Relaxed structures: SrTe

One point defect at a time was put into SrTe: Sr vacancy; Te vacancy. The perfect cell has 32 atoms. Its lattice was held, and the atoms relaxed.

A neutral Sr vacancy in SrTe (Fm-3m), 32-atom cell, spin-polarized, relaxed in r2SCAN (VASP):
{"group": "Im-3m", "cell": {"a": 13.421}, "sites": [["Sr", "6b", 0, 0, 0.5], ["Sr", "24h", 0, 0.248, 0.248], ["Te", "8c", 0.25, 0.25, 0.25], ["Te", "12d", 0, 0.25, 0.5], ["Te", "12e", 0, 0, 0.2533]]}

A neutral Sr vacancy in SrTe (Fm-3m), 32-atom cell, spin-polarized, relaxed in PBE (VASP) (doubtful):
{"group": "Im-3m", "cell": {"a": 13.447}, "sites": [["Sr", "6b", 0, 0, 0.5], ["Sr", "24h", 0, 0.2477, 0.2477], ["Te", "8c", 0.25, 0.25, 0.25], ["Te", "12d", 0, 0.25, 0.5], ["Te", "12e", 0, 0, 0.2542]]}

A neutral Te vacancy in SrTe (Fm-3m), 32-atom cell, relaxed in r2SCAN (VASP):
{"group": "Im-3m", "cell": {"a": 13.421}, "sites": [["Sr", "8c", 0.25, 0.25, 0.25], ["Sr", "12d", 0, 0.25, 0.5], ["Sr", "12e", 0, 0, 0.2466], ["Te", "6b", 0, 0, 0.5], ["Te", "24h", 0, 0.2496, 0.2496]]}

A neutral Te vacancy in SrTe (Fm-3m), 32-atom cell, relaxed in PBE (VASP):
{"group": "Im-3m", "cell": {"a": 13.447}, "sites": [["Sr", "8c", 0.25, 0.25, 0.25], ["Sr", "12d", 0, 0.25, 0.5], ["Sr", "12e", 0, 0, 0.2465], ["Te", "6b", 0, 0, 0.5], ["Te", "24h", 0, 0.2495, 0.2495]]}
